Relaxed structures: MgZnO2

Biaxial strain was applied to MgZnO2 in the (001) plane. Positive strain is tensile. Indices refer to the conventional cell of the ordered crystal (Cmmm). On the tetragonal axes of the simpler crystal in which Mg and Zn aren't told apart, (001) is of the type {001}. The atoms and the rest of the lattice relaxed, so that the only stress is the imposed one.

MgZnO2 (Cmmm), -1.6% biaxial strain in the (001) plane, relaxed in PBE:
{"group": "Cmmm", "cell": {"a": 7.743, "b": 7.764, "c": 3.35}, "sites": [["Mg", "4i", 0, 0.3165, 0], ["O", "4g", 0.1833, 0.5, 0], ["O", "4j", 0, 0.1872, 0.5], ["Zn", "4h", 0.1822, 0, 0.5]]}

MgZnO2 (Cmmm), -0.8% biaxial strain in the (001) plane, relaxed in PBE:
{"group": "Cmmm", "cell": {"a": 7.805, "b": 7.827, "c": 3.324}, "sites": [["Mg", "4i", 0, 0.3175, 0], ["O", "4g", 0.182, 0.5, 0], ["O", "4j", 0, 0.1859, 0.5], ["Zn", "4h", 0.1811, 0, 0.5]]}

MgZnO2 (Cmmm), +0.8% biaxial strain in the (001) plane, relaxed in PBE:
{"group": "Cmmm", "cell": {"a": 7.931, "b": 7.953, "c": 3.276}, "sites": [["Mg", "4i", 0, 0.3191, 0], ["O", "4g", 0.1797, 0.5, 0], ["O", "4j", 0, 0.1834, 0.5], ["Zn", "4h", 0.1792, 0, 0.5]]}

MgZnO2 (Cmmm), +1.6% biaxial strain in the (001) plane, relaxed in PBE:
{"group": "Cmmm", "cell": {"a": 7.994, "b": 8.017, "c": 3.253}, "sites": [["Mg", "4i", 0, 0.3198, 0], ["O", "4g", 0.1787, 0.5, 0], ["O", "4j", 0, 0.1823, 0.5], ["Zn", "4h", 0.1783, 0, 0.5]]}

MgZnO2 (Cmmm), +1.6% biaxial strain in the (001) plane, other dimensions held, relaxed in PBE:
{"group": "Cmmm", "cell": {"a": 7.994, "b": 8.017, "c": 3.299}, "sites": [["Mg", "4i", 0, 0.3191, 0], ["O", "4g", 0.1797, 0.5, 0], ["O", "4j", 0, 0.1831, 0.5], ["Zn", "4h", 0.1789, 0, 0.5]]}
